Relaxed structures: MoZn7

In MoZn7, every Mo atom was replaced by V, Ta or W. Each began in the structure of MoZn7, and the atoms and the lattice relaxed within its symmetry.

MoZn7 (Fm-3m), relaxed in r2SCAN (our DFT code):
{"group": "Fm-3m", "cell": {"a": 7.701}, "sites": [["Mo", "4a", 0, 0, 0], ["Zn", "4b", 0, 0, 0.5], ["Zn", "24d", 0, 0.25, 0.25]]}

MoZn7 (Fm-3m), relaxed in optPBE-vdW (VASP):
{"group": "Fm-3m", "cell": {"a": 7.861}, "sites": [["Mo", "4a", 0, 0, 0], ["Zn", "4b", 0, 0, 0.5], ["Zn", "24d", 0, 0.25, 0.25]]}

MoZn7 (Fm-3m), relaxed in LDA (SIESTA):
{"group": "Fm-3m", "cell": {"a": 7.503}, "sites": [["Mo", "4a", 0, 0, 0], ["Zn", "4b", 0, 0, 0.5], ["Zn", "24d", 0, 0.25, 0.25]]}

VZn7 (Fm-3m), relaxed in optPBE-vdW (VASP):
{"group": "Fm-3m", "cell": {"a": 7.807}, "sites": [["V", "4a", 0, 0, 0], ["Zn", "4b", 0, 0, 0.5], ["Zn", "24d", 0, 0.25, 0.25]]}

VZn7 (Fm-3m), relaxed in LDA (SIESTA):
{"group": "Fm-3m", "cell": {"a": 7.44}, "sites": [["V", "4a", 0, 0, 0], ["Zn", "4b", 0, 0, 0.5], ["Zn", "24d", 0, 0.25, 0.25]]}

TaZn7 (Fm-3m), relaxed in optPBE-vdW (VASP):
{"group": "Fm-3m", "cell": {"a": 7.951}, "sites": [["Ta", "4a", 0, 0, 0], ["Zn", "4b", 0, 0, 0.5], ["Zn", "24d", 0, 0.25, 0.25]]}

TaZn7 (Fm-3m), relaxed in LDA (SIESTA):
{"group": "Fm-3m", "cell": {"a": 7.591}, "sites": [["Ta", "4a", 0, 0, 0], ["Zn", "4b", 0, 0, 0.5], ["Zn", "24d", 0, 0.25, 0.25]]}

WZn7 (Fm-3m), relaxed in optPBE-vdW (VASP):
{"group": "Fm-3m", "cell": {"a": 7.852}, "sites": [["W", "4a", 0, 0, 0], ["Zn", "4b", 0, 0, 0.5], ["Zn", "24d", 0, 0.25, 0.25]]}

WZn7 (Fm-3m), relaxed in LDA (SIESTA):
{"group": "Fm-3m", "cell": {"a": 7.508}, "sites": [["W", "4a", 0, 0, 0], ["Zn", "4b", 0, 0, 0.5], ["Zn", "24d", 0, 0.25, 0.25]]}
